SrSn4Se3S2 (Immm)

This crystal was derived from SrSn4Se5 (Immm) by replacing 40% of the Se by S in an ordered pattern.

The geometry is from r2SCAN (our DFT code, 500 eV cutoff) under symmetry constraints. Single-point runs followed with the hybrid HSE06 (VASP). Values from PBEsol (our DFT code) and the machine-learned potential PET-OMAD-S follow a separate relaxation.

Computing times, on virtual CPUs of a shared AMD EPYC server
Method | k-points | One run
r2SCAN (our DFT code) | 6×6×6 | 96 s on 1 CPU
PBEsol (our DFT code) | 6×6×6 | 63 s on 1 CPU
HSE06 (VASP) | 3×3×3 | not given
PET-OMAD-S | n/a | under 1 s on 1 CPU
One run is the wall time to compute the 10-atom cell from scratch, at fixed geometry with those k-points, plus any analysis of its bands, orbitals and charges, which differs between methods.

A machine-learned potential finds that this structure, once disturbed, distorts and gains at least 10 meV per atom. The formation energy's elemental references include the S8 molecule.

Orthorhombic, Immm (No. 71), with a = 4.235 Å, b = 6.013 Å, c = 21.240 Å
Se 2d (0, 1/2, 0), 4j (0, 1/2, 0.2004)
S 4j (1/2, 0, 0.1015)
Sr 2a (0, 0, 0)
Sn 4i (0, 0, 0.1965), 4i (0, 0, 0.3982)

Sr has 4 S at 3.02 and 2 Se at 3.01 Å; Sn has 2 S at 2.93 to 3.01 and 4 Se at 2.98 to 3.05 Å.

Property | r2SCAN | HSE06 | PBEsol | PET-OMAD-S
Band gap (eV) | 0.41 | 0.57 | 0.11 | n/a
Formation energy (eV/atom) | −0.798 | n/a | −0.775 | −0.777
Volume per atom (Å³) | 27.04 | n/a | 26.11 | 26.06

In r2SCAN the gap is indirect; the valence edge is mainly Sn s and Se p; the conduction edge is mainly Sn p.

At 0 K, r2SCAN finds it unstable, with imaginary vibration at the zone centre (down to 120i cm⁻¹).